Relaxed structures: Mn3Pt

In Mn3Pt, every Mn atom was replaced by Ti, V, Cr or Re. Each began in the structure of Mn3Pt, and the atoms and the lattice relaxed within its symmetry.

Mn3Pt (Pm-3m), spin-polarized, not the ground state, relaxed in PBEsol (GPAW):
{"group": "Pm-3m", "cell": {"a": 3.6}, "sites": [["Mn", "3c", 0, 0.5, 0.5], ["Pt", "1a", 0, 0, 0]]}

Mn3Pt (Pm-3m), spin-polarized, not the ground state, relaxed in LDA (VASP) (doubtful):
{"group": "Pm-3m", "cell": {"a": 3.563}, "sites": [["Mn", "3c", 0, 0.5, 0.5], ["Pt", "1a", 0, 0, 0]]}

Mn3Pt (Pm-3m), spin-polarized, not the ground state, relaxed in rMS-RPBEl (VASP) (doubtful):
{"group": "Pm-3m", "cell": {"a": 3.64}, "sites": [["Mn", "3c", 0, 0.5, 0.5], ["Pt", "1a", 0, 0, 0]]}

Ti3Pt (Pm-3m), unstable to distortion according to a learned potential, relaxed in LDA (VASP):
{"group": "Pm-3m", "cell": {"a": 3.939}, "sites": [["Pt", "1a", 0, 0, 0], ["Ti", "3c", 0, 0.5, 0.5]]}

Ti3Pt (Pm-3m), unstable to distortion according to a learned potential, relaxed in rMS-RPBEl (VASP):
{"group": "Pm-3m", "cell": {"a": 4.018}, "sites": [["Pt", "1a", 0, 0, 0], ["Ti", "3c", 0, 0.5, 0.5]]}

V3Pt (Pm-3m), unstable to distortion according to a learned potential, relaxed in PBEsol (GPAW):
{"group": "Pm-3m", "cell": {"a": 3.792}, "sites": [["Pt", "1a", 0, 0, 0], ["V", "3c", 0, 0.5, 0.5]]}

V3Pt (Pm-3m), unstable to distortion according to a learned potential, relaxed in LDA (VASP):
{"group": "Pm-3m", "cell": {"a": 3.758}, "sites": [["Pt", "1a", 0, 0, 0], ["V", "3c", 0, 0.5, 0.5]]}

V3Pt (Pm-3m), unstable to distortion according to a learned potential, relaxed in rMS-RPBEl (VASP):
{"group": "Pm-3m", "cell": {"a": 3.809}, "sites": [["Pt", "1a", 0, 0, 0], ["V", "3c", 0, 0.5, 0.5]]}

Cr3Pt (Pm-3m), unstable to distortion according to a learned potential, relaxed in LDA (VASP):
{"group": "Pm-3m", "cell": {"a": 3.631}, "sites": [["Cr", "3c", 0, 0.5, 0.5], ["Pt", "1a", 0, 0, 0]]}

Cr3Pt (Pm-3m), unstable to distortion according to a learned potential, relaxed in r2SCAN (VASP):
{"group": "Pm-3m", "cell": {"a": 3.672}, "sites": [["Cr", "3c", 0, 0.5, 0.5], ["Pt", "1a", 0, 0, 0]]}

Cr3Pt (Pm-3m), unstable to distortion according to a learned potential, relaxed in rMS-RPBEl (VASP):
{"group": "Pm-3m", "cell": {"a": 3.665}, "sites": [["Cr", "3c", 0, 0.5, 0.5], ["Pt", "1a", 0, 0, 0]]}

Re3Pt (Pm-3m), unstable to distortion according to a learned potential, relaxed in PBEsol (GPAW):
{"group": "Pm-3m", "cell": {"a": 3.872}, "sites": [["Pt", "1a", 0, 0, 0], ["Re", "3c", 0, 0.5, 0.5]]}

Re3Pt (Pm-3m), unstable to distortion according to a learned potential, relaxed in LDA (VASP):
{"group": "Pm-3m", "cell": {"a": 3.862}, "sites": [["Pt", "1a", 0, 0, 0], ["Re", "3c", 0, 0.5, 0.5]]}

Re3Pt (Pm-3m), unstable to distortion according to a learned potential, relaxed in r2SCAN (VASP):
{"group": "Pm-3m", "cell": {"a": 3.887}, "sites": [["Pt", "1a", 0, 0, 0], ["Re", "3c", 0, 0.5, 0.5]]}

Re3Pt (Pm-3m), unstable to distortion according to a learned potential, relaxed in rMS-RPBEl (VASP):
{"group": "Pm-3m", "cell": {"a": 3.869}, "sites": [["Pt", "1a", 0, 0, 0], ["Re", "3c", 0, 0.5, 0.5]]}

Re3Pt (Pm-3m), held on the lattice of Mn3Pt, relaxed in PBEsol (GPAW):
{"group": "Pm-3m", "cell": {"a": 3.6}, "sites": [["Pt", "1a", 0, 0, 0], ["Re", "3c", 0, 0.5, 0.5]]}

Re3Pt (Pm-3m), held on the lattice of Mn3Pt, relaxed in LDA (VASP):
{"group": "Pm-3m", "cell": {"a": 3.563}, "sites": [["Pt", "1a", 0, 0, 0], ["Re", "3c", 0, 0.5, 0.5]]}

Re3Pt (Pm-3m), held on the lattice of Mn3Pt, relaxed in r2SCAN (VASP):
{"group": "Pm-3m", "cell": {"a": 3.933}, "sites": [["Pt", "1a", 0, 0, 0], ["Re", "3c", 0, 0.5, 0.5]]}

Re3Pt (Pm-3m), held on the lattice of Mn3Pt, relaxed in rMS-RPBEl (VASP):
{"group": "Pm-3m", "cell": {"a": 3.64}, "sites": [["Pt", "1a", 0, 0, 0], ["Re", "3c", 0, 0.5, 0.5]]}
